Relaxed structures: C8H5NiS5

Hydrostatic pressure was applied to C8H5NiS5. The atoms and the lattice relaxed at each pressure.

C8H5NiS5 (P21), spin-polarized, relaxed in r2SCAN+D3(BJ):
{"group": "P2_1", "cell": {"a": 5.836, "b": 7.841, "c": 11.564, "beta": 96.61}, "sites": [["C", "2a", 0.0222, 0.6478, 0.8657], ["C", "2a", 0.031, 0.4366, 0.1085], ["C", "2a", 0.1356, 0.2705, 0.1032], ["C", "2a", 0.1612, 0.2955, 0.5305], ["C", "2a", 0.1933, 0.9151, 0.8597], ["C", "2a", 0.222, 0.7378, 0.8377], ["C", "2a", 0.3562, 0.3717, 0.4983], ["C", "2a", 0.4298, 0.3409, 0.7239], ["H", "2a", 0.0085, 0.0126, 0.1426], ["H", "2a", 0.1137, 0.5562, 0.0927], ["H", "2a", 0.3056, 0.2456, 0.0793], ["H", "2a", 0.316, 0.0149, 0.8481], ["H", "2a", 0.3699, 0.6801, 0.8054], ["Ni", "2a", 0.0583, 0.3223, 0.2723], ["S", "2a", 0.0674, 0.7466, 0.5706], ["S", "2a", 0.1581, 0.2617, 0.6782], ["S", "2a", 0.3746, 0.4226, 0.3553], ["S", "2a", 0.4309, 0.9198, 0.3891], ["S", "2a", 0.4537, 0.837, 0.1382]]}

C8H5NiS5 (P21), spin-polarized, relaxed in rVV10:
{"group": "P2_1", "cell": {"a": 5.826, "b": 7.804, "c": 11.617, "beta": 96.51}, "sites": [["C", "2a", 0.02, 0.6461, 0.867], ["C", "2a", 0.0346, 0.4379, 0.1067], ["C", "2a", 0.1397, 0.2697, 0.1019], ["C", "2a", 0.1625, 0.2967, 0.5331], ["C", "2a", 0.1921, 0.9166, 0.8621], ["C", "2a", 0.2217, 0.7374, 0.8398], ["C", "2a", 0.3605, 0.3718, 0.5011], ["C", "2a", 0.4333, 0.3402, 0.7274], ["H", "2a", 0.0103, 0.0093, 0.141], ["H", "2a", 0.1182, 0.5586, 0.0905], ["H", "2a", 0.3106, 0.2442, 0.0773], ["H", "2a", 0.3165, 0.0176, 0.8519], ["H", "2a", 0.3722, 0.6793, 0.8085], ["Ni", "2a", 0.0613, 0.323, 0.2731], ["S", "2a", 0.0691, 0.7482, 0.5682], ["S", "2a", 0.1571, 0.2629, 0.6815], ["S", "2a", 0.3832, 0.4226, 0.3577], ["S", "2a", 0.4236, 0.919, 0.3859], ["S", "2a", 0.4494, 0.8341, 0.1343]]}

C8H5NiS5 (P21), spin-polarized, relaxed in r2SCAN+rVV10:
{"group": "P2_1", "cell": {"a": 5.808, "b": 7.835, "c": 11.55, "beta": 96.75}, "sites": [["C", "2a", 0.0255, 0.4371, 0.1082], ["C", "2a", 0.0267, 0.6478, 0.8661], ["C", "2a", 0.1311, 0.271, 0.1024], ["C", "2a", 0.1607, 0.2941, 0.5305], ["C", "2a", 0.1996, 0.915, 0.8597], ["C", "2a", 0.2276, 0.7374, 0.8377], ["C", "2a", 0.3553, 0.3719, 0.4983], ["C", "2a", 0.4309, 0.3412, 0.7242], ["H", "2a", 0.0047, 0.0123, 0.142], ["H", "2a", 0.1081, 0.5571, 0.0925], ["H", "2a", 0.3018, 0.2464, 0.0781], ["H", "2a", 0.3233, 0.0147, 0.8478], ["H", "2a", 0.3758, 0.6792, 0.8051], ["Ni", "2a", 0.0548, 0.3221, 0.272], ["S", "2a", 0.0694, 0.7444, 0.5708], ["S", "2a", 0.1585, 0.2603, 0.6785], ["S", "2a", 0.3719, 0.4246, 0.3551], ["S", "2a", 0.4307, 0.9214, 0.389], ["S", "2a", 0.451, 0.8371, 0.1377]]}

C8H5NiS5 (P21), at 1.5 GPa, spin-polarized, relaxed in r2SCAN+D3(BJ):
{"group": "P2_1", "cell": {"a": 5.646, "b": 7.555, "c": 11.327, "beta": 96.14}, "sites": [["C", "2a", 0.0271, 0.6412, 0.867], ["C", "2a", 0.0308, 0.4396, 0.1042], ["C", "2a", 0.137, 0.2667, 0.0995], ["C", "2a", 0.1597, 0.294, 0.5336], ["C", "2a", 0.2018, 0.9191, 0.8633], ["C", "2a", 0.2329, 0.7362, 0.839], ["C", "2a", 0.3613, 0.3733, 0.5006], ["C", "2a", 0.4334, 0.3418, 0.7299], ["H", "2a", 0.0036, 0.001, 0.1422], ["H", "2a", 0.1183, 0.5628, 0.0882], ["H", "2a", 0.3116, 0.2393, 0.0741], ["H", "2a", 0.3289, 0.0232, 0.8532], ["H", "2a", 0.3857, 0.6783, 0.8047], ["Ni", "2a", 0.0558, 0.3237, 0.2712], ["S", "2a", 0.076, 0.7457, 0.569], ["S", "2a", 0.1534, 0.2604, 0.684], ["S", "2a", 0.38, 0.429, 0.3552], ["S", "2a", 0.4215, 0.9245, 0.3849], ["S", "2a", 0.447, 0.8354, 0.1297]]}

C8H5NiS5 (P21), at 1.5 GPa, spin-polarized, relaxed in rVV10:
{"group": "P2_1", "cell": {"a": 5.662, "b": 7.547, "c": 11.414, "beta": 96.0}, "sites": [["C", "2a", 0.0249, 0.6401, 0.8689], ["C", "2a", 0.0346, 0.4406, 0.1029], ["C", "2a", 0.1407, 0.2663, 0.0983], ["C", "2a", 0.1599, 0.2951, 0.5349], ["C", "2a", 0.1995, 0.9203, 0.8654], ["C", "2a", 0.2317, 0.736, 0.8415], ["C", "2a", 0.3632, 0.3737, 0.5021], ["C", "2a", 0.4344, 0.3413, 0.7315], ["H", "2a", 0.0051, 0.9987, 0.1399], ["H", "2a", 0.123, 0.5646, 0.0871], ["H", "2a", 0.3156, 0.2384, 0.0723], ["H", "2a", 0.3276, 0.0253, 0.8564], ["H", "2a", 0.3866, 0.6777, 0.8084], ["Ni", "2a", 0.0586, 0.3237, 0.2715], ["S", "2a", 0.077, 0.7462, 0.5676], ["S", "2a", 0.1515, 0.2612, 0.6855], ["S", "2a", 0.3865, 0.4286, 0.3568], ["S", "2a", 0.4176, 0.9242, 0.3834], ["S", "2a", 0.4456, 0.8333, 0.1284]]}

C8H5NiS5 (P21), at 1.5 GPa, spin-polarized, relaxed in r2SCAN+rVV10:
{"group": "P2_1", "cell": {"a": 5.627, "b": 7.551, "c": 11.316, "beta": 96.13}, "sites": [["C", "2a", 0.0283, 0.4396, 0.1041], ["C", "2a", 0.0305, 0.6408, 0.8672], ["C", "2a", 0.1342, 0.2662, 0.0989], ["C", "2a", 0.1596, 0.2931, 0.5336], ["C", "2a", 0.2052, 0.9193, 0.863], ["C", "2a", 0.2367, 0.7362, 0.8387], ["C", "2a", 0.3609, 0.3737, 0.5005], ["C", "2a", 0.4339, 0.3424, 0.73], ["H", "2a", 0, 0.0003, 0.142], ["H", "2a", 0.1164, 0.563, 0.0881], ["H", "2a", 0.3094, 0.2385, 0.073], ["H", "2a", 0.3327, 0.0237, 0.8527], ["H", "2a", 0.39, 0.6785, 0.8039], ["Ni", "2a", 0.0539, 0.3234, 0.271], ["S", "2a", 0.0769, 0.7439, 0.569], ["S", "2a", 0.1535, 0.2597, 0.6842], ["S", "2a", 0.3784, 0.4307, 0.3549], ["S", "2a", 0.4213, 0.9261, 0.385], ["S", "2a", 0.4455, 0.836, 0.1295]]}

C8H5NiS5 (P21), at 3 GPa, spin-polarized, relaxed in r2SCAN+D3(BJ):
{"group": "P2_1", "cell": {"a": 5.53, "b": 7.387, "c": 11.189, "beta": 95.71}, "sites": [["C", "2a", 0.0308, 0.6368, 0.8676], ["C", "2a", 0.0336, 0.4405, 0.1015], ["C", "2a", 0.1385, 0.2627, 0.0971], ["C", "2a", 0.1591, 0.2924, 0.5348], ["C", "2a", 0.2048, 0.9223, 0.8656], ["C", "2a", 0.2394, 0.7363, 0.8396], ["C", "2a", 0.3644, 0.3745, 0.5013], ["C", "2a", 0.4345, 0.3431, 0.7325], ["H", "2a", 0.0017, 0.4934, 0.8576], ["H", "2a", 0.1257, 0.5653, 0.0853], ["H", "2a", 0.3157, 0.2323, 0.0706], ["H", "2a", 0.3338, 0.0298, 0.8567], ["H", "2a", 0.3958, 0.6797, 0.8035], ["Ni", "2a", 0.0552, 0.3245, 0.2702], ["S", "2a", 0.0802, 0.7442, 0.5685], ["S", "2a", 0.1501, 0.2593, 0.6866], ["S", "2a", 0.3833, 0.4337, 0.3546], ["S", "2a", 0.4164, 0.9284, 0.3833], ["S", "2a", 0.4444, 0.8359, 0.1258]]}

C8H5NiS5 (P21), at 3 GPa, spin-polarized, relaxed in rVV10:
{"group": "P2_1", "cell": {"a": 5.552, "b": 7.396, "c": 11.281, "beta": 95.58}, "sites": [["C", "2a", 0.0293, 0.6359, 0.869], ["C", "2a", 0.0363, 0.4412, 0.1004], ["C", "2a", 0.1412, 0.2624, 0.0961], ["C", "2a", 0.1592, 0.2936, 0.5363], ["C", "2a", 0.2032, 0.9231, 0.8673], ["C", "2a", 0.2386, 0.7362, 0.8415], ["C", "2a", 0.3656, 0.3751, 0.5029], ["C", "2a", 0.4355, 0.3427, 0.7341], ["H", "2a", 0.0007, 0.4917, 0.8595], ["H", "2a", 0.129, 0.5665, 0.0844], ["H", "2a", 0.3183, 0.2317, 0.069], ["H", "2a", 0.333, 0.0311, 0.8593], ["H", "2a", 0.3967, 0.6792, 0.8065], ["Ni", "2a", 0.0575, 0.3244, 0.2709], ["S", "2a", 0.081, 0.7445, 0.5669], ["S", "2a", 0.1485, 0.2599, 0.6883], ["S", "2a", 0.3886, 0.4335, 0.3564], ["S", "2a", 0.4134, 0.9285, 0.3818], ["S", "2a", 0.4426, 0.8339, 0.1245]]}

C8H5NiS5 (P21), at 3 GPa, spin-polarized, relaxed in r2SCAN+rVV10:
{"group": "P2_1", "cell": {"a": 5.515, "b": 7.388, "c": 11.183, "beta": 95.71}, "sites": [["C", "2a", 0.0316, 0.4402, 0.1012], ["C", "2a", 0.034, 0.6365, 0.8676], ["C", "2a", 0.1361, 0.262, 0.0966], ["C", "2a", 0.1591, 0.2916, 0.5348], ["C", "2a", 0.2076, 0.9225, 0.8655], ["C", "2a", 0.2428, 0.7366, 0.8394], ["C", "2a", 0.364, 0.3748, 0.5011], ["C", "2a", 0.4349, 0.3437, 0.7325], ["H", "2a", 0.0054, 0.4929, 0.8577], ["H", "2a", 0.1246, 0.565, 0.085], ["H", "2a", 0.3135, 0.2312, 0.0696], ["H", "2a", 0.3367, 0.0304, 0.8565], ["H", "2a", 0.3998, 0.6804, 0.8028], ["Ni", "2a", 0.0536, 0.3242, 0.27], ["S", "2a", 0.081, 0.7426, 0.5686], ["S", "2a", 0.1502, 0.2587, 0.6868], ["S", "2a", 0.3816, 0.4354, 0.3544], ["S", "2a", 0.4163, 0.9299, 0.3835], ["S", "2a", 0.443, 0.8366, 0.1256]]}

C8H5NiS5 (P21), at 6 GPa, spin-polarized, relaxed in r2SCAN+D3(BJ):
{"group": "P2_1", "cell": {"a": 5.374, "b": 7.162, "c": 11.006, "beta": 95.07}, "sites": [["C", "2a", 0.0363, 0.6306, 0.8685], ["C", "2a", 0.0403, 0.441, 0.0974], ["C", "2a", 0.1416, 0.2559, 0.0936], ["C", "2a", 0.158, 0.2895, 0.5357], ["C", "2a", 0.2065, 0.9274, 0.8692], ["C", "2a", 0.2478, 0.7376, 0.8406], ["C", "2a", 0.3684, 0.3759, 0.5015], ["C", "2a", 0.4349, 0.3453, 0.7351], ["H", "2a", 0.0107, 0.4828, 0.8575], ["H", "2a", 0.1405, 0.5673, 0.0814], ["H", "2a", 0.3217, 0.2202, 0.0656], ["H", "2a", 0.337, 0.0403, 0.8619], ["H", "2a", 0.4096, 0.684, 0.8019], ["Ni", "2a", 0.0553, 0.3252, 0.2684], ["S", "2a", 0.0862, 0.7418, 0.5687], ["S", "2a", 0.1444, 0.2575, 0.6895], ["S", "2a", 0.3873, 0.4409, 0.3535], ["S", "2a", 0.4104, 0.9345, 0.382], ["S", "2a", 0.4414, 0.8371, 0.1216]]}

C8H5NiS5 (P21), at 6 GPa, spin-polarized, relaxed in rVV10:
{"group": "P2_1", "cell": {"a": 5.403, "b": 7.177, "c": 11.105, "beta": 95.02}, "sites": [["C", "2a", 0.0351, 0.6301, 0.87], ["C", "2a", 0.0405, 0.4422, 0.097], ["C", "2a", 0.143, 0.2568, 0.093], ["C", "2a", 0.1573, 0.2908, 0.5372], ["C", "2a", 0.2065, 0.9277, 0.8701], ["C", "2a", 0.2475, 0.7368, 0.8422], ["C", "2a", 0.3685, 0.3766, 0.5032], ["C", "2a", 0.4356, 0.3446, 0.7365], ["H", "2a", 0.009, 0.4816, 0.8596], ["H", "2a", 0.1404, 0.5695, 0.0815], ["H", "2a", 0.3231, 0.2218, 0.0645], ["H", "2a", 0.3383, 0.0404, 0.8634], ["H", "2a", 0.4102, 0.6822, 0.8046], ["Ni", "2a", 0.0567, 0.325, 0.2693], ["S", "2a", 0.0871, 0.7417, 0.567], ["S", "2a", 0.1426, 0.258, 0.6909], ["S", "2a", 0.3916, 0.44, 0.3553], ["S", "2a", 0.4082, 0.9341, 0.3806], ["S", "2a", 0.4399, 0.8352, 0.1206]]}

C8H5NiS5 (P21), at 6 GPa, spin-polarized, relaxed in r2SCAN+rVV10:
{"group": "P2_1", "cell": {"a": 5.362, "b": 7.168, "c": 11.005, "beta": 95.1}, "sites": [["C", "2a", 0.0372, 0.4413, 0.0977], ["C", "2a", 0.0389, 0.6307, 0.8687], ["C", "2a", 0.1391, 0.2564, 0.0932], ["C", "2a", 0.1581, 0.2886, 0.5358], ["C", "2a", 0.21, 0.9273, 0.8686], ["C", "2a", 0.251, 0.7374, 0.8403], ["C", "2a", 0.3679, 0.3759, 0.5015], ["C", "2a", 0.4354, 0.3456, 0.7351], ["H", "2a", 0.0129, 0.4828, 0.858], ["H", "2a", 0.1376, 0.5679, 0.0818], ["H", "2a", 0.3195, 0.221, 0.0647], ["H", "2a", 0.3412, 0.04, 0.8609], ["H", "2a", 0.4129, 0.6835, 0.8013], ["Ni", "2a", 0.0536, 0.3247, 0.2684], ["S", "2a", 0.0868, 0.7401, 0.5686], ["S", "2a", 0.1445, 0.2569, 0.6896], ["S", "2a", 0.3854, 0.4422, 0.3535], ["S", "2a", 0.4104, 0.9354, 0.3821], ["S", "2a", 0.4399, 0.8376, 0.1215]]}
